Relaxed structures: InB3P2Sb2

Films of InB3P2Sb2 with (11-20) faces were cut to different thicknesses. Each has the bulk's composition, and bare surfaces. Indices refer to the conventional cell of the ordered crystal (R3m). The in-plane lattice was held at the bulk's, and all atoms relaxed.

The (11-20) surface of InB3P2Sb2 (R3m), 3.7 Å film, relaxed in r2SCAN:
16
Lattice="12.5103 -0.0016 0 -1.0903 6.3056 0 0 0 14.8556" pbc="T T F"
P 10.131 5.193 6.092
Sb 1.948 3.215 6.265
Sb 5.28 1.625 6.353
P 8.469 0.265 7.016
In 11.709 3.453 6.982
B 8.536 5.028 7.138
B 3.184 1.561 7.166
B 6.625 0.146 7.334
B 6.08 3.298 7.522
B 9.081 1.876 7.718
B 2.639 4.713 7.689
P 7.924 3.417 7.84
In 12.254 0.301 7.874
Sb 4.735 4.778 8.503
Sb 2.493 0.062 8.591
P 10.676 2.04 8.763

The (11-20) surface of InB3P2Sb2 (R3m), 3.7 Å film, relaxed in PBE:
16
Lattice="12.5762 0.0002 0 -1.0952 6.3337 0 0 0 14.8556" pbc="T T F"
P 10.165 5.229 6.07
Sb 1.97 3.211 6.259
Sb 5.312 1.633 6.352
P 8.515 0.269 7.024
In 11.759 3.479 6.976
B 8.579 5.057 7.134
B 3.21 1.558 7.175
B 6.667 0.149 7.332
B 6.119 3.315 7.523
B 9.127 1.89 7.721
B 2.662 4.725 7.681
P 7.968 3.436 7.831
In 12.307 0.312 7.88
Sb 4.765 4.8 8.503
Sb 2.517 0.044 8.596
P 10.713 2.062 8.786

The (11-20) surface of InB3P2Sb2 (R3m), 5.6 Å film, relaxed in r2SCAN:
24
Lattice="12.5103 -0.0016 0 -1.0903 6.3056 0 0 0 16.7112" pbc="T T F"
P 10.055 5.111 6.07
Sb 2.089 3.556 6.237
Sb 5.426 1.988 6.317
In 11.755 3.284 6.521
P 8.5 0.303 6.708
B 6.643 0.194 6.945
B 3.235 1.739 6.894
B 8.443 4.901 7.06
Sb 2.472 0.209 8.356
B 8.873 1.546 8.356
P 10.801 1.85 8.356
B 5.981 3.081 8.356
P 7.914 3.456 8.356
B 2.508 4.493 8.356
Sb 4.739 4.959 8.356
In 10.97 6.017 8.356
B 8.443 4.901 9.651
B 6.643 0.194 9.766
B 3.235 1.739 9.817
P 8.5 0.303 10.003
In 11.755 3.284 10.19
Sb 5.426 1.988 10.395
Sb 2.089 3.556 10.475
P 10.055 5.111 10.641

The (11-20) surface of InB3P2Sb2 (R3m), 5.6 Å film, relaxed in PBE:
24
Lattice="12.5762 0.0002 0 -1.0952 6.3337 0 0 0 16.7112" pbc="T T F"
P 10.071 5.139 6.053
Sb 2.122 3.582 6.233
Sb 5.451 1.989 6.308
In 11.817 3.316 6.503
P 8.548 0.294 6.73
B 3.263 1.765 6.929
B 6.688 0.204 6.957
B 8.489 4.918 7.09
Sb 2.493 0.209 8.356
B 8.921 1.557 8.356
P 10.851 1.865 8.356
B 6.018 3.08 8.356
P 7.951 3.456 8.356
B 2.528 4.509 8.356
Sb 4.77 4.968 8.356
In 11.006 6.028 8.356
B 8.489 4.918 9.621
B 6.688 0.204 9.754
B 3.263 1.765 9.782
P 8.548 0.294 9.981
In 11.817 3.316 10.208
Sb 5.451 1.989 10.404
Sb 2.122 3.582 10.478
P 10.071 5.139 10.658

The (11-20) surface of InB3P2Sb2 (R3m), 7.4 Å film, relaxed in r2SCAN:
32
Lattice="12.5103 -0.0016 0 -1.0903 6.3056 0 0 0 18.5668" pbc="T T F"
P 9.946 5.063 5.985
Sb 5.486 2.023 6.343
Sb 2.109 3.574 6.265
In 11.733 3.34 6.552
P 8.499 0.294 6.897
B 3.299 1.773 6.893
B 6.632 0.219 7.052
B 8.432 4.874 7.136
In 11.092 6.162 8.027
Sb 2.495 0.267 8.311
B 2.516 4.59 8.336
P 10.84 1.906 8.404
B 5.991 3.134 8.356
P 7.92 3.489 8.437
Sb 4.761 5.007 8.408
B 8.919 1.562 8.462
P 8.465 0.336 10.129
B 8.374 4.714 10.105
B 3.061 1.437 10.23
Sb 5.306 1.855 10.159
P 10.295 5.059 10.162
B 5.446 6.287 10.211
Sb 1.95 3.42 10.255
In 11.637 3.009 10.54
B 8.977 1.721 11.431
B 6.087 3.372 11.515
P 7.954 3.447 11.67
B 2.753 4.925 11.674
In 12.278 0.187 12.015
Sb 4.941 5.175 12.224
Sb 2.654 0.422 12.302
P 10.491 1.91 12.582

The (11-20) surface of InB3P2Sb2 (R3m), 7.4 Å film, relaxed in PBE:
32
Lattice="12.5762 0.0002 0 -1.0952 6.3337 0 0 0 18.5668" pbc="T T F"
P 9.956 5.101 5.955
Sb 5.522 2.032 6.335
Sb 2.142 3.587 6.252
In 11.783 3.372 6.51
P 8.546 0.287 6.907
B 3.328 1.779 6.89
B 6.673 0.221 7.051
B 8.469 4.891 7.139
In 11.141 6.196 8.016
Sb 2.519 0.262 8.306
B 2.538 4.602 8.333
P 10.886 1.931 8.395
B 6.033 3.147 8.356
P 7.965 3.501 8.441
Sb 4.792 5.025 8.406
B 8.966 1.571 8.464
P 8.513 0.334 10.126
B 8.419 4.738 10.103
B 3.086 1.435 10.234
Sb 5.34 1.859 10.161
P 10.339 5.098 10.172
B 5.485 6.314 10.211
Sb 1.972 3.429 10.261
In 11.688 3.029 10.551
B 9.017 1.724 11.428
B 6.125 3.388 11.516
P 7.998 3.454 11.66
B 2.78 4.946 11.677
In 12.331 0.205 12.057
Sb 4.975 5.199 12.232
Sb 2.689 0.42 12.315
P 10.503 1.935 12.612

The (11-20) surface of InB3P2Sb2 (R3m), 9.3 Å film, relaxed in r2SCAN:
40
Lattice="12.5103 -0.0016 0 -1.0903 6.3056 0 0 0 20.4224" pbc="T T F"
P 9.915 5.081 6
Sb 2.118 3.612 6.249
Sb 5.509 2.063 6.366
In 11.724 3.359 6.471
P 8.517 0.304 6.915
B 3.311 1.818 6.888
B 6.656 0.249 7.052
B 8.44 4.874 7.193
In 11.07 6.152 8.084
Sb 2.512 0.291 8.295
P 10.797 1.891 8.263
B 2.553 4.62 8.324
B 5.986 3.147 8.403
Sb 4.778 5.039 8.391
B 8.893 1.539 8.532
P 7.919 3.486 8.526
P 8.457 0.38 10.211
B 3.074 1.489 10.211
Sb 5.345 1.918 10.211
In 11.781 3.043 10.211
Sb 1.995 3.482 10.211
B 8.362 4.643 10.211
P 10.29 5.038 10.211
B 5.433 6.303 10.211
B 8.893 1.539 11.89
P 7.919 3.486 11.897
B 5.986 3.147 12.02
Sb 4.778 5.039 12.031
Sb 2.512 0.291 12.127
B 2.553 4.62 12.099
P 10.797 1.891 12.159
In 11.07 6.152 12.339
B 8.44 4.874 13.23
B 6.656 0.249 13.371
P 8.517 0.304 13.508
B 3.311 1.818 13.534
In 11.724 3.359 13.951
Sb 5.509 2.063 14.057
Sb 2.118 3.612 14.174
P 9.915 5.081 14.423

The (11-20) surface of InB3P2Sb2 (R3m), 9.3 Å film, relaxed in PBE:
40
Lattice="12.5762 0.0002 0 -1.0952 6.3337 0 0 0 20.4224" pbc="T T F"
P 9.918 5.117 5.963
Sb 2.15 3.628 6.23
Sb 5.546 2.072 6.351
In 11.774 3.396 6.424
P 8.57 0.297 6.919
B 3.339 1.827 6.881
B 6.702 0.255 7.046
B 8.476 4.888 7.193
In 11.113 6.184 8.068
P 10.841 1.915 8.244
Sb 2.536 0.288 8.284
B 2.577 4.634 8.314
B 6.025 3.159 8.397
Sb 4.813 5.06 8.384
B 8.938 1.546 8.533
P 7.963 3.496 8.526
P 8.505 0.38 10.211
B 3.097 1.489 10.211
Sb 5.379 1.925 10.211
In 11.844 3.061 10.211
Sb 2.019 3.494 10.211
B 8.4 4.66 10.211
P 10.327 5.062 10.211
B 5.472 6.332 10.211
B 8.938 1.546 11.889
P 7.963 3.496 11.896
B 6.025 3.159 12.025
Sb 4.813 5.06 12.039
Sb 2.536 0.288 12.139
B 2.577 4.634 12.108
P 10.841 1.915 12.179
In 11.113 6.184 12.354
B 8.476 4.888 13.229
B 6.702 0.255 13.377
P 8.57 0.297 13.503
B 3.339 1.827 13.541
In 11.774 3.396 13.998
Sb 5.546 2.072 14.071
Sb 2.15 3.628 14.192
P 9.918 5.117 14.46
